Relaxed structures: Al2Ti2GeO9

One point defect at a time was put into Al2Ti2GeO9: O interstitial; Li interstitial. The perfect cell has 56 atoms. Its lattice was held, and the atoms relaxed.

Al2Ti2GeO9 (C2/m), relaxed in PBEsol:
{"group": "C2/m", "cell": {"a": 14.952, "b": 5.652, "c": 7.26, "beta": 111.81}, "sites": [["Al", "4i", 0.0998, 0, 0.5458], ["Al", "4i", 0.1765, 0, 0.2495], ["Ge", "4i", 0.2048, 0.5, 0.0228], ["O", "4h", 0, 0.2366, 0.5], ["O", "4i", 0.0113, 0.5, 0.1893], ["O", "4i", 0.0351, 0, 0.1851], ["O", "4i", 0.1827, 0, 0.793], ["O", "4i", 0.2002, 0.5, 0.7697], ["O", "8j", 0.1394, 0.2531, 0.0615], ["O", "8j", 0.1595, 0.2305, 0.4388], ["Ti", "4g", 0, 0.2504, 0], ["Ti", "4i", 0.0973, 0.5, 0.4652]]}

Al2Ti2GeO9 (C2/m), relaxed in r2SCAN+rVV10:
{"group": "C2/m", "cell": {"a": 14.878, "b": 5.65, "c": 7.235, "beta": 111.44}, "sites": [["Al", "4i", 0.1002, 0, 0.5473], ["Al", "4i", 0.176, 0, 0.249], ["Ge", "4i", 0.2049, 0.5, 0.023], ["O", "4h", 0, 0.2355, 0.5], ["O", "4i", 0.0111, 0.5, 0.1899], ["O", "4i", 0.0343, 0, 0.1847], ["O", "4i", 0.1834, 0, 0.7924], ["O", "4i", 0.2006, 0.5, 0.7706], ["O", "8j", 0.1399, 0.2533, 0.0614], ["O", "8j", 0.1595, 0.229, 0.4381], ["Ti", "4g", 0, 0.2502, 0], ["Ti", "4i", 0.0977, 0.5, 0.465]]}
